Relaxed structures: Si5GeN8

In Si5GeN8, every N atom was replaced by P or As. Each began in the structure of Si5GeN8, and the atoms and the lattice relaxed within its symmetry.

Si5GeP8 (Cc), relaxed in r2SCAN (VASP):
{"group": "Cc", "cell": {"a": 9.703, "b": 16.844, "c": 7.078, "beta": 90.46}, "sites": [["Ge", "4a", 0.2023, 0.2854, 0.6974], ["P", "4a", 0.1283, 0.1833, 0.2702], ["P", "4a", 0.1591, 0.4742, 0.2724], ["P", "4a", 0.2153, 0.1516, 0.7736], ["P", "4a", 0.3177, 0.3325, 0.9579], ["P", "4a", 0.343, 0.3236, 0.4435], ["P", "4a", 0.3476, 0.0124, 0.4506], ["P", "4a", 0.4944, 0.1653, 0.0806], ["P", "4a", 0.4983, 0.4998, 0.4612], ["Si", "4a", 0.0535, 0.1283, 0.9963], ["Si", "4a", 0.1653, 0.0903, 0.4975], ["Si", "4a", 0.2794, 0.4618, 0.0023], ["Si", "4a", 0.3275, 0.2431, 0.1971], ["Si", "4a", 0.4683, 0.0421, 0.1955]]}
